Orthorhombic Pd2CuAl from first principles

The starting structure is a calculated one from the Open Quantum Materials Database.

The geometry is from r2SCAN (our DFT code, 500 eV cutoff) under symmetry constraints. Values from PBEsol (our DFT code) follow a separate relaxation.

Computing times, on virtual CPUs of a shared AMD EPYC server
Method | k-points | One run
r2SCAN (our DFT code) | 10×10×14 | 83 s on 1 CPU
PBEsol (our DFT code) | 10×10×14 | 46 s on 1 CPU
r2SCAN-L (VASP) | 10×10×14 | not given
r2SCAN+SOC (our DFT code) | 10×10×14 | 1.8 min on 2 CPUs
HSE06 (our DFT code) | 8×8×11 | 88 s on 4 CPUs
RPA@r2SCAN (VASP) | n/a | not given
PBEsol+DMFT (w2dynamics) | 18×12×12 | not given
One run is the wall time to compute the 4-atom cell from scratch, at fixed geometry with those k-points, plus any analysis of its bands, orbitals and charges, which differs between methods. The RPA's time for a cell covers about twenty starts of its program, on the primitive cell and several k-meshes, which count as one run. DMFT's k-points and times are for primitive cells, which can have fewer atoms, and one run covers its bands and all the iterations of its loop.

The plasma energy is the unscreened one, from the bands' slopes on the Fermi surface, which was sampled on a fine grid of its own, and not on the k-mesh. It is not the plasmon's energy, which is shifted by transitions between bands. Among metals that have been measured, Drude fits to optical data mostly come within 10% of such values for simple and noble metals. They are up to about 40% lower for transition metals and their compounds, and lower still for strongly correlated ones. The mean over directions is a root mean square. The product ρλ of resistivity and mean free path follows from the Fermi surface alone, which was sampled on a fine grid of its own, and not on the k-mesh. It assumes one mean free path λ for all electrons, and gives neither ρ nor λ by itself. The smaller it is, the less resistivity a thin film's or wire's surfaces add. As a guide to real films it is rough: among metals that have been measured, fits to resistivity against thickness match it for some, and are larger for most, at times tenfold. The mean over directions is a harmonic one.

Formation energy (eV/atom): r2SCAN gives −0.605, PBEsol gives −0.604
Volume per atom (Å³): r2SCAN gives 13.62, PBEsol gives 13.44
Drude plasma energy (mean over directions), in eV: r2SCAN gives 6.06, PBEsol gives 5.95
Resistivity times mean free path, ρλ (mean over directions), in 10⁻¹⁶ Ω m²: r2SCAN gives 11.72, PBEsol gives 11.64

It has no band gap in r2SCAN. It has none in HSE06 either. Dynamical mean-field theory (PBEsol+DMFT in w2dynamics; U = 5.1 eV and J = 0.7 eV on Pd d) describes the paramagnet at 600 K. Such results depend on U and J. The paramagnet is a Fermi liquid. It has a mass enhancement of 1.0 and no large unscreened d moment.

At 0 K, PBEsol finds it unstable, with imaginary vibration at the zone centre (down to 35i cm⁻¹). The RPA's numerical error is about 5 meV per atom in a crystal with a clear gap and 15 in one without, or at times three times that, so it doesn't resolve smaller differences. In RPA@r2SCAN (VASP), at the r2SCAN geometry, this crystal's formation energy from the elements is −0.632 eV/atom.

data_Pd2CuAl
_symmetry_space_group_name_H-M 'Cmmm'
_symmetry_Int_Tables_number 65
_cell_length_a 5.649
_cell_length_b 6.7
_cell_length_c 2.88
_cell_angle_alpha 90
_cell_angle_beta 90
_cell_angle_gamma 90
loop_
_atom_site_label
_atom_site_fract_x
_atom_site_fract_y
_atom_site_fract_z
Al1 0 0 0.5
Cu1 0 0.5 0.5
Pd1 0.25 0.25 0